Relaxed structures: WSSe

In WSSe, a fraction x of the S atoms was replaced by Te. Every composition used one cell of 12 atoms with 4 of these sites, and the atoms and the lattice relaxed.

WSSe (Pm), relaxed in r2SCAN+rVV10 (VASP):
{"group": "Pm", "cell": {"a": 5.604, "b": 3.238, "c": 12.871, "beta": 90.01}, "sites": [["S", "1a", 0.331, 0, 0.1243], ["S", "1a", 0.3322, 0, 0.3648], ["S", "1b", 0.168, 0.5, 0.8738], ["S", "1b", 0.8328, 0.5, 0.127], ["Se", "1a", 0.6671, 0, 0.6245], ["Se", "1a", 0.668, 0, 0.8865], ["Se", "1b", 0.169, 0.5, 0.6218], ["Se", "1b", 0.8319, 0.5, 0.3773], ["W", "1a", 0.3315, 0, 0.7551], ["W", "1a", 0.6622, 0, 0.245], ["W", "1b", 0.1684, 0.5, 0.2451], ["W", "1b", 0.8378, 0.5, 0.7549]]}

W4TeS3Se4 (Pm), relaxed in rev-vdW-DF2 (VASP):
{"group": "Pm", "cell": {"a": 5.665, "b": 3.281, "c": 13.148, "beta": 91.02}, "sites": [["S", "1a", 0.3352, 0, 0.6239], ["S", "1a", 0.346, 0, 0.8611], ["S", "1b", 0.1544, 0.5, 0.1355], ["Se", "1a", 0.6511, 0, 0.1227], ["Se", "1a", 0.6628, 0, 0.3797], ["Se", "1b", 0.164, 0.5, 0.3828], ["Se", "1b", 0.8378, 0.5, 0.6165], ["Te", "1b", 0.8494, 0.5, 0.889], ["W", "1a", 0.3208, 0, 0.2519], ["W", "1a", 0.6652, 0, 0.7427], ["W", "1b", 0.1849, 0.5, 0.7429], ["W", "1b", 0.8282, 0.5, 0.2514]]}

W2TeSSe2 (Pm), relaxed in rev-vdW-DF2 (VASP):
{"group": "Pm", "cell": {"a": 5.746, "b": 3.325, "c": 13.249, "beta": 90.01}, "sites": [["S", "1a", 0.3334, 0, 0.1277], ["S", "1b", 0.8293, 0.5, 0.1246], ["Se", "1a", 0.6682, 0, 0.8769], ["Se", "1a", 0.6708, 0, 0.6214], ["Se", "1b", 0.1665, 0.5, 0.6246], ["Se", "1b", 0.832, 0.5, 0.3681], ["Te", "1a", 0.3313, 0, 0.3849], ["Te", "1b", 0.1686, 0.5, 0.8938], ["W", "1a", 0.3392, 0, 0.7489], ["W", "1a", 0.669, 0, 0.2401], ["W", "1b", 0.1608, 0.5, 0.2393], ["W", "1b", 0.8309, 0.5, 0.7497]]}

W4Te3SSe4 (Pm), relaxed in rev-vdW-DF2 (VASP):
{"group": "Pm", "cell": {"a": 5.806, "b": 3.371, "c": 13.611, "beta": 91.49}, "sites": [["S", "1a", 0.3101, 0, 0.1414], ["Se", "1a", 0.6788, 0, 0.6214], ["Se", "1a", 0.6904, 0, 0.8672], ["Se", "1b", 0.1745, 0.5, 0.6247], ["Se", "1b", 0.8246, 0.5, 0.3695], ["Te", "1a", 0.323, 0, 0.392], ["Te", "1b", 0.1935, 0.5, 0.8853], ["Te", "1b", 0.8063, 0.5, 0.1092], ["W", "1a", 0.3539, 0, 0.7446], ["W", "1a", 0.6453, 0, 0.2499], ["W", "1b", 0.1531, 0.5, 0.2493], ["W", "1b", 0.8465, 0.5, 0.7455]]}

WTeSe (Pm), relaxed in r2SCAN+rVV10 (VASP):
{"group": "Pm", "cell": {"a": 5.92, "b": 3.422, "c": 13.818, "beta": 90.02}, "sites": [["Se", "1a", 0.6692, 0, 0.8608], ["Se", "1a", 0.6716, 0, 0.623], ["Se", "1b", 0.1673, 0.5, 0.6269], ["Se", "1b", 0.8305, 0.5, 0.3755], ["Te", "1a", 0.3312, 0, 0.3907], ["Te", "1a", 0.3323, 0, 0.1258], ["Te", "1b", 0.1695, 0.5, 0.8761], ["Te", "1b", 0.8285, 0.5, 0.121], ["W", "1a", 0.3418, 0, 0.742], ["W", "1a", 0.6705, 0, 0.2579], ["W", "1b", 0.1574, 0.5, 0.2576], ["W", "1b", 0.8303, 0.5, 0.7427]]}
